Relaxed structures: Cd2ZnS2Se

In Cd2ZnS2Se, one Zn atom in 4 was replaced by Ga, In or Au. All runs used one cell of 24 atoms, in which the atoms and the lattice relaxed.

Ga substituting for Zn in Cd2ZnS2Se (P3m1), 1 in 4, spin-polarized, relaxed in PBE (VASP):
{"group": "P3m1", "cell": {"a": 8.33, "c": 10.252}, "sites": [["Cd", "1b", "1/3", "2/3", 0.9972], ["Cd", "1c", "2/3", "1/3", 0.6565], ["Cd", "3d", 0.1673, 0.3347, 0.6596], ["Cd", "3d", 0.336, 0.168, 0.9941], ["Ga", "1a", 0, 0, 0.3465], ["S", "1b", "1/3", "2/3", 0.7483], ["S", "1c", "2/3", "1/3", 0.4054], ["S", "3d", 0.1709, 0.3418, 0.4076], ["S", "3d", 0.3335, 0.1667, 0.7448], ["Se", "1a", 0, 0, 0.0987], ["Se", "3d", 0.5002, 0.0003, 0.1005], ["Zn", "3d", 0.5005, 0.0011, 0.3424]]}

In substituting for Zn in Cd2ZnS2Se (P3m1), 1 in 4, spin-polarized, relaxed in PBE (VASP):
{"group": "P3m1", "cell": {"a": 8.383, "c": 10.294}, "sites": [["Cd", "1b", "1/3", "2/3", 0.0021], ["Cd", "1c", "2/3", "1/3", 0.6537], ["Cd", "3d", 0.1686, 0.3371, 0.6636], ["Cd", "3d", 0.3404, 0.1702, 0.9911], ["In", "1a", 0, 0, 0.3461], ["S", "1b", "1/3", "2/3", 0.7538], ["S", "1c", "2/3", "1/3", 0.4037], ["S", "3d", 0.1778, 0.3556, 0.4119], ["S", "3d", 0.3351, 0.1675, 0.7424], ["Se", "1a", 0, 0, 0.0835], ["Se", "3d", 0.5008, 0.0017, 0.1008], ["Zn", "3d", 0.5005, 0.001, 0.3424]]}

Au substituting for Zn in Cd2ZnS2Se (P3m1), 1 in 4, spin-polarized, relaxed in PBE (VASP):
{"group": "P3m1", "cell": {"a": 8.278, "c": 10.269}, "sites": [["Au", "1a", 0, 0, 0.3568], ["Cd", "1b", "1/3", "2/3", 0.9986], ["Cd", "1c", "2/3", "1/3", 0.6538], ["Cd", "3d", 0.1679, 0.3358, 0.6566], ["Cd", "3d", 0.3325, 0.1662, 0.9918], ["S", "1b", "1/3", "2/3", 0.7507], ["S", "1c", "2/3", "1/3", 0.4044], ["S", "3d", 0.1726, 0.3453, 0.4077], ["S", "3d", 0.3335, 0.1667, 0.744], ["Se", "1a", 0, 0, 0.0993], ["Se", "3d", 0.5012, 0.0024, 0.1012], ["Zn", "3d", 0.0031, 0.5015, 0.3442]]}
